Computed properties of LiAg2Tl (I4/mmm)

This crystal was derived from LiPd2Tl (I4/mmm) by replacing Pd by Ag.

The geometry is from PBE (GPAW, 550 eV cutoff) under symmetry constraints. Values from the machine-learned potential SevenNet-l3i5 follow a separate relaxation.

Computing times, on virtual CPUs of a shared server
Method | k-points | One run
PBE (GPAW) | 11×11×11 | 1.9 min on 2 CPUs
r2SCAN (GPAW) | 11×11×11 | 6 min on 2 CPUs
SevenNet-l3i5 | n/a | under 1 s on 1 CPU
One run is the wall time to compute the 4-atom cell from scratch, at fixed geometry with those k-points, plus any analysis of its bands, orbitals and charges, which differs between methods.

The density of states is a broadened average over interpolated bands, and can be 20% or more from the value at the Fermi level itself. The Fermi velocity is from interpolated bands, which at times puts it 10 to 20% too low.

{"space_group": "I4/mmm (No. 139)", "abc_angstrom": [4.274, 4.274, 8.402], "angles": [90, 90, 90], "sites": [["Li", "2b", 0, 0, 0.5], ["Ag", "4d", 0, 0.5, 0.25], ["Tl", "2a", 0, 0, 0]]}

At 0 K, SevenNet-l3i5 finds no imaginary vibration in a supercell of 32 atoms.

Formation energy (eV/atom): PBE gives −0.106, SevenNet-l3i5 gives −0.119
Volume per atom (Å³): PBE gives 19.19, SevenNet-l3i5 gives 19.08
Bulk modulus (GPa): SevenNet-l3i5 gives 53
Density of states at E_F (states/eV per atom): PBE gives 0.32
Mean Fermi velocity (10⁵ m/s): PBE gives 10.7

It has no band gap in PBE.